Relaxed structures: RuNiSi2

Films of RuNiSi2 with (110) faces were cut to different thicknesses. Each has the bulk's composition, and bare surfaces. The in-plane lattice was held at the bulk's, and all atoms relaxed.

The (110) surface of RuNiSi2 (P4/mmm), 4.1 Å film, relaxed in PBEsol (Quantum ESPRESSO):
8
Lattice="5.511 0 0 0 4.1127 0 0 0 15.0562" pbc="T T F"
Ru 0 0 6.533
Si 1.386 2.056 6.491
Si 4.125 2.056 6.491
Ni 2.756 0 6.618
Ni 2.756 2.056 8.438
Ru 0 2.056 8.524
Si 1.386 0 8.565
Si 4.125 0 8.565

The (110) surface of RuNiSi2 (P4/mmm), 6.2 Å film, relaxed in PBEsol (Quantum ESPRESSO):
12
Lattice="5.511 0 0 0 4.1127 0 0 0 17.1124" pbc="T T F"
Si 1.437 2.056 6.437
Si 4.074 2.056 6.437
Ru 0 0 6.581
Ni 2.756 0 6.62
Si 1.39 0 8.556
Si 4.121 0 8.556
Ru 0 2.056 8.556
Ni 2.756 2.056 8.556
Ru 0 0 10.532
Ni 2.756 0 10.493
Si 1.437 2.056 10.676
Si 4.074 2.056 10.676

The (110) surface of RuNiSi2 (P4/mmm), 8.2 Å film, relaxed in PBEsol (Quantum ESPRESSO):
16
Lattice="5.511 0 0 0 4.1127 0 0 0 19.1687" pbc="T T F"
Si 1.445 2.056 6.443
Si 4.066 2.056 6.443
Ru 0 0 6.576
Ni 2.756 0 6.567
Si 1.428 0 8.508
Si 4.083 0 8.508
Ru 0 2.056 8.583
Ni 2.756 2.056 8.613
Ru 0 0 10.585
Ni 2.756 0 10.555
Si 1.428 2.056 10.661
Si 4.083 2.056 10.661
Ru 0 2.056 12.592
Ni 2.756 2.056 12.602
Si 1.445 0 12.726
Si 4.066 0 12.726
